Computed properties of MgPdO3 (P6322)

MgPdO3 was built from CaPdO3 (P6322) by replacing Ca by Mg.

How was it computed?
We optimised the atoms and lattice with plane-wave r2SCAN in our DFT code, keeping the symmetry. We then ran the hybrid HSE06 (our DFT code) and RPA@r2SCAN (VASP) on the result. For comparison we relaxed it with PBEsol (our DFT code).

Computing times, on virtual CPUs of a shared AMD EPYC server
Method | k-points | One run
r2SCAN (our DFT code) | 6×6×5 | 27 s on 1 CPU
PBEsol (our DFT code) | 6×6×5 | 17 s on 1 CPU
r2SCAN+D3(BJ) (our DFT code) | 6×6×5 | 16 s on 1 CPU
SCAN+rVV10 (VASP) | 6×6×5 | not given
DD-PBE0 (VASP) | 3×3×3 | not given
HSE06 (our DFT code) | 3×3×3 | 34 s on 1 CPU
RPA@r2SCAN (VASP) | n/a | not given
One run is the wall time to compute the 10-atom cell from scratch, at fixed geometry with those k-points, plus any analysis of its bands, orbitals and charges, which differs between methods. One run of DD-PBE0 (VASP) leaves out the run for its permittivity. Semilocal runs correct the energies, forces and stresses of HSE06 (our DFT code) for a coarse k-mesh, and a single run's time leaves them out. The RPA's time for a cell covers about twenty starts of its program, on the primitive cell and several k-meshes, which count as one run.

The RPA's numerical error is about 5 meV per atom in a crystal with a clear gap and 15 in one without, or at times three times that, so it doesn't resolve smaller differences. The HSE06 k-mesh is coarse, which can put its gap about 0.05 eV off.

Where are the atoms?
The crystal is hexagonal (P6322). Its primitive cell in POSCAR format:
MgPdO3
1.0
5.0155 0 0
-2.5077 4.3435 0
0 0 5.1174
O Mg Pd
6 2 2
Direct
0.6916 0 0.5
0.6916 0.6916 0
0 0.6916 0.5
0.3084 0 0
0.3084 0.3084 0.5
0 0.3084 0
0.3333 0.6667 0.75
0.6667 0.3333 0.25
0 0 0.75
0 0 0.25

Mg has 6 O at 2.16 Å; Pd has 6 O at 2.01 Å.

What does the calculation predict?
Property | Method and value
Band gap (eV) | r2SCAN gives 1.76, HSE06 gives 3.14, PBEsol gives 1.39
Formation energy (eV/atom) | r2SCAN gives −1.343, PBEsol gives −1.255, RPA@r2SCAN gives −1.327
Volume per atom (Å³) | r2SCAN gives 11.15, PBEsol gives 11.14
Mean static permittivity | r2SCAN gives 12.0, PBEsol gives 12.4
Bulk modulus (GPa) | PBEsol gives 120
Harmonic-mean hole mass (m_e) | r2SCAN gives 3.28, HSE06 gives 2.56, PBEsol gives 3.70

In r2SCAN the gap is indirect; the valence edge is mainly O p and Pd d; the conduction edge is mainly O p and Pd d.

What is known of its stability?
At 0 K, r2SCAN finds no imaginary vibration at the zone centre.